Relaxed structures: YRh4Ga2Al

One point defect at a time was put into YRh4Ga2Al: Rh-on-Ga antisite; Rh vacancy (14-fold site); Al-on-Rh antisite (14-fold site). The perfect cell has 32 atoms. Its lattice was held, and the atoms relaxed.

YRh4Ga2Al (R-3m), relaxed in PBEsol:
{"group": "R-3m", "cell": {"a": 4.33, "c": 21.803}, "sites": [["Al", "3b", 0, 0, 0.5], ["Ga", "6c", 0, 0, 0.2479], ["Rh", "6c", 0, 0, 0.1301], ["Rh", "6c", 0, 0, 0.3868], ["Y", "3a", 0, 0, 0]]}

A neutral Rh-on-Ga antisite in YRh4Ga2Al (R-3m), 32-atom cell, relaxed in r2SCAN:
{"group": "R3m", "cell": {"a": 8.667, "c": 22.172}, "sites": [["Al", "3a", 0, 0, 0.5121], ["Al", "9b", 0.1677, 0.3354, 0.8288], ["Ga", "3a", 0, 0, 0.7502], ["Ga", "9b", 0.0056, 0.5028, 0.7549], ["Ga", "9b", 0.0067, 0.5033, 0.248], ["Rh", "3a", 0, 0, 0.1293], ["Rh", "3a", 0, 0, 0.2577], ["Rh", "3a", 0, 0, 0.4042], ["Rh", "3a", 0, 0, 0.6258], ["Rh", "3a", 0, 0, 0.866], ["Rh", "9b", 0.0053, 0.5026, 0.383], ["Rh", "9b", 0.0139, 0.507, 0.6039], ["Rh", "9b", 0.1679, 0.3358, 0.4637], ["Rh", "9b", 0.1684, 0.3367, 0.2033], ["Y", "3a", 0, 0, 0.9979], ["Y", "9b", 0.0301, 0.5151, 0.9998]]}

A neutral Rh-on-Ga antisite in YRh4Ga2Al (R-3m), 32-atom cell, relaxed in PBEsol:
{"group": "R3m", "cell": {"a": 8.66, "c": 21.803}, "sites": [["Al", "3a", 0, 0, 0.4885], ["Al", "9b", 0.0028, 0.5014, 0.504], ["Ga", "3a", 0, 0, 0.2503], ["Ga", "9b", 0.1694, 0.3388, 0.5802], ["Ga", "9b", 0.1699, 0.3397, 0.0843], ["Rh", "3a", 0, 0, 0.1334], ["Rh", "3a", 0, 0, 0.3742], ["Rh", "3a", 0, 0, 0.5977], ["Rh", "3a", 0, 0, 0.7419], ["Rh", "3a", 0, 0, 0.8707], ["Rh", "9b", 0.0022, 0.5011, 0.8697], ["Rh", "9b", 0.0022, 0.5011, 0.1301], ["Rh", "9b", 0.1693, 0.3385, 0.9517], ["Rh", "9b", 0.1736, 0.3472, 0.727], ["Y", "3a", 0, 0, 0.0017], ["Y", "9b", 0.1809, 0.3618, 0.3336]]}

A neutral Rh vacancy (14-fold site) in YRh4Ga2Al (R-3m), 32-atom cell, relaxed in r2SCAN:
{"group": "R3m", "cell": {"a": 8.667, "c": 22.172}, "sites": [["Al", "3a", 0, 0, 0.5084], ["Al", "9b", 0.1678, 0.3356, 0.8295], ["Ga", "3a", 0, 0, 0.2351], ["Ga", "3a", 0, 0, 0.7511], ["Ga", "9b", 0.0041, 0.5021, 0.2486], ["Ga", "9b", 0.0088, 0.5044, 0.7562], ["Rh", "3a", 0, 0, 0.3993], ["Rh", "3a", 0, 0, 0.6222], ["Rh", "3a", 0, 0, 0.8688], ["Rh", "9b", 0.0016, 0.5008, 0.6066], ["Rh", "9b", 0.0049, 0.5025, 0.3846], ["Rh", "9b", 0.1675, 0.335, 0.4642], ["Rh", "9b", 0.1684, 0.3368, 0.204], ["Y", "3a", 0, 0, 0.0019], ["Y", "9b", 0.0193, 0.5097, 0.0004]]}

A neutral Rh vacancy (14-fold site) in YRh4Ga2Al (R-3m), 32-atom cell, relaxed in PBEsol:
{"group": "R3m", "cell": {"a": 8.66, "c": 21.803}, "sites": [["Al", "3a", 0, 0, 0.4946], ["Al", "9b", 0.0041, 0.502, 0.5028], ["Ga", "3a", 0, 0, 0.2492], ["Ga", "3a", 0, 0, 0.7623], ["Ga", "9b", 0.1677, 0.3353, 0.0839], ["Ga", "9b", 0.1697, 0.3394, 0.5791], ["Rh", "3a", 0, 0, 0.1303], ["Rh", "3a", 0, 0, 0.3795], ["Rh", "3a", 0, 0, 0.6064], ["Rh", "9b", 0.0009, 0.5004, 0.8694], ["Rh", "9b", 0.0031, 0.5016, 0.1293], ["Rh", "9b", 0.1673, 0.3347, 0.7233], ["Rh", "9b", 0.1688, 0.3377, 0.9494], ["Y", "3a", 0, 0, 0.9967], ["Y", "9b", 0.173, 0.3459, 0.3332]]}

A neutral Al-on-Rh antisite (14-fold site) in YRh4Ga2Al (R-3m), 32-atom cell, relaxed in r2SCAN:
{"group": "R3m", "cell": {"a": 8.667, "c": 22.172}, "sites": [["Al", "3a", 0, 0, 0.1347], ["Al", "3a", 0, 0, 0.4847], ["Al", "9b", 0.0139, 0.5069, 0.507], ["Ga", "3a", 0, 0, 0.255], ["Ga", "3a", 0, 0, 0.7596], ["Ga", "9b", 0.1667, 0.3335, 0.5783], ["Ga", "9b", 0.1742, 0.3483, 0.0806], ["Rh", "3a", 0, 0, 0.3733], ["Rh", "3a", 0, 0, 0.5896], ["Rh", "3a", 0, 0, 0.8742], ["Rh", "9b", 0.0037, 0.5019, 0.1294], ["Rh", "9b", 0.0167, 0.5083, 0.866], ["Rh", "9b", 0.1689, 0.3378, 0.9505], ["Rh", "9b", 0.1732, 0.3464, 0.7324], ["Y", "3a", 0, 0, 0.0009], ["Y", "9b", 0.1838, 0.3676, 0.3318]]}

A neutral Al-on-Rh antisite (14-fold site) in YRh4Ga2Al (R-3m), 32-atom cell, relaxed in PBEsol:
{"group": "R3m", "cell": {"a": 8.66, "c": 21.803}, "sites": [["Al", "3a", 0, 0, 0.5134], ["Al", "3a", 0, 0, 0.8658], ["Al", "9b", 0.1733, 0.3465, 0.8272], ["Ga", "3a", 0, 0, 0.2425], ["Ga", "3a", 0, 0, 0.7451], ["Ga", "9b", 0.0004, 0.5002, 0.7534], ["Ga", "9b", 0.0139, 0.507, 0.253], ["Rh", "3a", 0, 0, 0.1261], ["Rh", "3a", 0, 0, 0.407], ["Rh", "3a", 0, 0, 0.626], ["Rh", "9b", 0.0039, 0.5019, 0.3819], ["Rh", "9b", 0.012, 0.506, 0.6039], ["Rh", "9b", 0.1678, 0.3357, 0.204], ["Rh", "9b", 0.174, 0.3481, 0.4667], ["Y", "3a", 0, 0, 0.9995], ["Y", "9b", 0.0299, 0.515, 0.0014]]}
